Relaxed structures: Hg5S2Se2Te

Shear strain was applied to Hg5S2Se2Te between [010] and [100]. The strain is the decrease of the right angle between them, in hundredths of a radian. Indices refer to the conventional cell of the ordered crystal (Imm2). On the tetragonal axes of the simpler crystal in which Se and Te aren't told apart, [010] is of the type <100> and [100] is of the type <100>. Only the atoms relaxed in the strained cells.

Hg5S2Se2Te (Imm2), relaxed in LDA (CP2K):
{"group": "Imm2", "cell": {"a": 4.305, "b": 4.306, "c": 30.02}, "sites": [["Hg", "2b", 0, 0.5, 0.1962], ["Hg", "2b", 0, 0.5, 0.4032], ["Hg", "2b", 0, 0.5, 0.5946], ["Hg", "2b", 0, 0.5, 0.8122], ["Hg", "2b", 0, 0.5, 0.9937], ["S", "2a", 0, 0, 0.3579], ["S", "2a", 0, 0, 0.9484], ["Se", "2a", 0, 0, 0.1454], ["Se", "2a", 0, 0, 0.5442], ["Te", "2a", 0, 0, 0.7541]]}

Hg5S2Se2Te (Imm2), +1.5% shear strain between [010] and [100], relaxed in PBEsol (VASP):
{"group": "C2", "cell": {"a": 6.095, "b": 30.353, "c": 4.342, "beta": 134.57}, "sites": [["Hg", "2a", 0, 0.1966, 0], ["Hg", "2a", 0, 0.4031, 0], ["Hg", "2a", 0, 0.5949, 0], ["Hg", "2a", 0, 0.8116, 0], ["Hg", "2a", 0, 0.9938, 0], ["S", "2b", 0, 0.4483, 0.5], ["S", "2b", 0, 0.8576, 0.5], ["Se", "2b", 0, 0.0444, 0.5], ["Se", "2b", 0, 0.6457, 0.5], ["Te", "2b", 0, 0.2541, 0.5]]}

Hg5S2Se2Te (Imm2), +1.5% shear strain between [010] and [100], relaxed in LDA (CP2K):
{"group": "C2", "cell": {"a": 6.043, "b": 30.02, "c": 4.305, "beta": 134.57}, "sites": [["Hg", "2a", 0, 0.1962, 0], ["Hg", "2a", 0, 0.4032, 0], ["Hg", "2a", 0, 0.5946, 0], ["Hg", "2a", 0, 0.8122, 0], ["Hg", "2a", 0, 0.9937, 0], ["S", "2b", 0, 0.4484, 0.5], ["S", "2b", 0, 0.8579, 0.5], ["Se", "2b", 0, 0.0442, 0.5], ["Se", "2b", 0, 0.6454, 0.5], ["Te", "2b", 0, 0.2541, 0.5]]}

Hg5S2Se2Te (Imm2), +3% shear strain between [010] and [100], relaxed in PBEsol (VASP):
{"group": "C2", "cell": {"a": 6.049, "b": 30.353, "c": 4.343, "beta": 134.14}, "sites": [["Hg", "2a", 0, 0.1966, 0], ["Hg", "2a", 0, 0.4031, 0], ["Hg", "2a", 0, 0.5948, 0], ["Hg", "2a", 0, 0.8116, 0], ["Hg", "2a", 0, 0.9938, 0], ["S", "2b", 0, 0.4483, 0.5], ["S", "2b", 0, 0.8576, 0.5], ["Se", "2b", 0, 0.0444, 0.5], ["Se", "2b", 0, 0.6457, 0.5], ["Te", "2b", 0, 0.2541, 0.5]]}

Hg5S2Se2Te (Imm2), +3% shear strain between [010] and [100], relaxed in LDA (CP2K):
{"group": "C2", "cell": {"a": 5.997, "b": 30.02, "c": 4.306, "beta": 134.14}, "sites": [["Hg", "2a", 0, 0.1962, 0], ["Hg", "2a", 0, 0.4033, 0], ["Hg", "2a", 0, 0.5946, 0], ["Hg", "2a", 0, 0.8122, 0], ["Hg", "2a", 0, 0.9937, 0], ["S", "2b", 0, 0.4484, 0.5], ["S", "2b", 0, 0.8579, 0.5], ["Se", "2b", 0, 0.0442, 0.5], ["Se", "2b", 0, 0.6454, 0.5], ["Te", "2b", 0, 0.2541, 0.5]]}

Hg5S2Se2Te (Imm2), +4.5% shear strain between [010] and [100], relaxed in PBEsol (VASP):
{"group": "C2", "cell": {"a": 6.003, "b": 30.353, "c": 4.343, "beta": 133.71}, "sites": [["Hg", "2a", 0, 0.1966, 0], ["Hg", "2a", 0, 0.4031, 0], ["Hg", "2a", 0, 0.5948, 0], ["Hg", "2a", 0, 0.8117, 0], ["Hg", "2a", 0, 0.9938, 0], ["S", "2b", 0, 0.4483, 0.5], ["S", "2b", 0, 0.8576, 0.5], ["Se", "2b", 0, 0.0444, 0.5], ["Se", "2b", 0, 0.6457, 0.5], ["Te", "2b", 0, 0.2541, 0.5]]}

Hg5S2Se2Te (Imm2), +4.5% shear strain between [010] and [100], relaxed in LDA (CP2K):
{"group": "C2", "cell": {"a": 5.952, "b": 30.02, "c": 4.306, "beta": 133.71}, "sites": [["Hg", "2a", 0, 0.1962, 0], ["Hg", "2a", 0, 0.4033, 0], ["Hg", "2a", 0, 0.5946, 0], ["Hg", "2a", 0, 0.8122, 0], ["Hg", "2a", 0, 0.9937, 0], ["S", "2b", 0, 0.4484, 0.5], ["S", "2b", 0, 0.8579, 0.5], ["Se", "2b", 0, 0.0442, 0.5], ["Se", "2b", 0, 0.6454, 0.5], ["Te", "2b", 0, 0.2541, 0.5]]}
